Relaxed structures: LaPd2Sb2

The amount of Ge in LaPd2Sb2 was varied, by putting it in place of one Sb atom (5-fold site) in cells of 40, 20 and 10 atoms. In each cell the atoms and the lattice relaxed.

LaPd2Sb2 (P4/nmm), relaxed in r2SCAN+rVV10 (VASP):
{"group": "P4/nmm", "origin": 2, "cell": {"a": 4.68, "c": 10.384}, "sites": [["La", "2c", 0.25, 0.25, 0.2415], ["Pd", "2a", 0.25, 0.75, 0], ["Pd", "2c", 0.25, 0.25, 0.6233], ["Sb", "2b", 0.25, 0.75, 0.5], ["Sb", "2c", 0.25, 0.25, 0.8732]]}

Ge substituting for Sb (5-fold site) in LaPd2Sb2 (P4/nmm), 6.25% Ge, relaxed in r2SCAN (our DFT code):
{"group": "I4mm", "cell": {"a": 9.345, "c": 20.869}, "sites": [["Ge", "2a", 0, 0, 0.5662], ["La", "2a", 0, 0, 0.3788], ["La", "2a", 0, 0, 0.88], ["La", "4b", 0, 0.5, 0.3793], ["La", "8c", 0.2477, 0.2477, 0.6193], ["Pd", "2a", 0, 0, 0.1893], ["Pd", "2a", 0, 0, 0.6833], ["Pd", "4b", 0, 0.5, 0.1865], ["Pd", "8c", 0.2495, 0.2495, 0.8124], ["Pd", "8d", 0, 0.2301, 0.5036], ["Pd", "8d", 0, 0.2436, 0.9991], ["Sb", "2a", 0, 0, 0.0655], ["Sb", "4b", 0, 0.5, 0.0609], ["Sb", "8c", 0.2478, 0.2478, 0.4375], ["Sb", "8d", 0, 0.2486, 0.7491], ["Sb", "8d", 0, 0.2516, 0.2499]]}

Ge substituting for Sb (5-fold site) in LaPd2Sb2 (P4/nmm), 6.25% Ge, relaxed in PBEsol (our DFT code):
{"group": "I4mm", "cell": {"a": 9.241, "c": 20.714}, "sites": [["Ge", "2a", 0, 0, 0.5662], ["La", "2a", 0, 0, 0.3786], ["La", "2a", 0, 0, 0.8796], ["La", "4b", 0, 0.5, 0.3789], ["La", "8c", 0.2477, 0.2477, 0.6199], ["Pd", "2a", 0, 0, 0.1888], ["Pd", "2a", 0, 0, 0.6832], ["Pd", "4b", 0, 0.5, 0.1857], ["Pd", "8c", 0.2495, 0.2495, 0.8129], ["Pd", "8d", 0, 0.232, 0.5036], ["Pd", "8d", 0, 0.2443, 0.9992], ["Sb", "2a", 0, 0, 0.0654], ["Sb", "4b", 0, 0.5, 0.0606], ["Sb", "8c", 0.2477, 0.2477, 0.4374], ["Sb", "8d", 0, 0.2488, 0.7491], ["Sb", "8d", 0, 0.2516, 0.2499]]}

Ge substituting for Sb (5-fold site) in LaPd2Sb2 (P4/nmm), 12.5% Ge, relaxed in r2SCAN (our DFT code):
{"group": "I4mm", "cell": {"a": 6.589, "c": 20.823}, "sites": [["Ge", "2a", 0, 0, 0.6838], ["La", "2a", 0, 0, 0.3709], ["La", "2a", 0, 0, 0.8704], ["La", "4b", 0, 0.5, 0.1317], ["Pd", "2a", 0, 0, 0.0644], ["Pd", "2a", 0, 0, 0.5672], ["Pd", "4b", 0, 0.5, 0.4368], ["Pd", "8c", 0.2287, 0.2287, 0.7473], ["Sb", "2a", 0, 0, 0.1906], ["Sb", "4b", 0, 0.5, 0.3113], ["Sb", "8c", 0.2491, 0.2491, 0.501]]}

Ge substituting for Sb (5-fold site) in LaPd2Sb2 (P4/nmm), 12.5% Ge, relaxed in PBEsol (our DFT code):
{"group": "I4mm", "cell": {"a": 6.509, "c": 20.703}, "sites": [["Ge", "2a", 0, 0, 0.6836], ["La", "2a", 0, 0, 0.371], ["La", "2a", 0, 0, 0.8707], ["La", "4b", 0, 0.5, 0.1312], ["Pd", "2a", 0, 0, 0.0655], ["Pd", "2a", 0, 0, 0.5672], ["Pd", "4b", 0, 0.5, 0.4362], ["Pd", "8c", 0.2304, 0.2304, 0.7473], ["Sb", "2a", 0, 0, 0.191], ["Sb", "4b", 0, 0.5, 0.3115], ["Sb", "8c", 0.2494, 0.2494, 0.501]]}

Ge substituting for Sb (5-fold site) in LaPd2Sb2 (P4/nmm), 25% Ge, relaxed in r2SCAN (our DFT code):
10
Lattice="4.5975 0 0 0 4.5975 0 0 0 10.4659" pbc="T T T"
Sb 2.299 0 1.289
La 0 2.299 2.486
Pd 2.299 0 3.898
Sb 0 0 5.273
Sb 2.299 2.299 5.273
Pd 0 2.299 6.695
La 2.299 0 8.012
Ge 0 2.299 9.161
Pd 0 0 10.355
Pd 2.299 2.299 10.355

Ge substituting for Sb (5-fold site) in LaPd2Sb2 (P4/nmm), 25% Ge, relaxed in PBEsol (our DFT code):
10
Lattice="4.5499 0 0 0 4.5499 0 0 0 10.3793" pbc="T T T"
Sb 2.275 0 1.278
La 0 2.275 2.467
Pd 2.275 0 3.857
Sb 0 0 5.229
Sb 2.275 2.275 5.229
Pd 0 2.275 6.648
La 2.275 0 7.934
Ge 0 2.275 9.091
Pd 0 0 10.271
Pd 2.275 2.275 10.271

Ge substituting for Sb (5-fold site) in LaPd2Sb2 (P4/nmm), 25% Ge, relaxed in r2SCAN+rVV10 (VASP):
10
Lattice="4.5805 0 0 0 4.5805 0 0 0 10.4373" pbc="T T T"
Sb 2.29 0 1.287
La 0 2.29 2.485
Pd 2.29 0 3.886
Sb 0 0 5.258
Sb 2.29 2.29 5.258
Pd 0 2.29 6.677
La 2.29 0 7.983
Ge 0 2.29 9.133
Pd 0 0 10.328
Pd 2.29 2.29 10.328
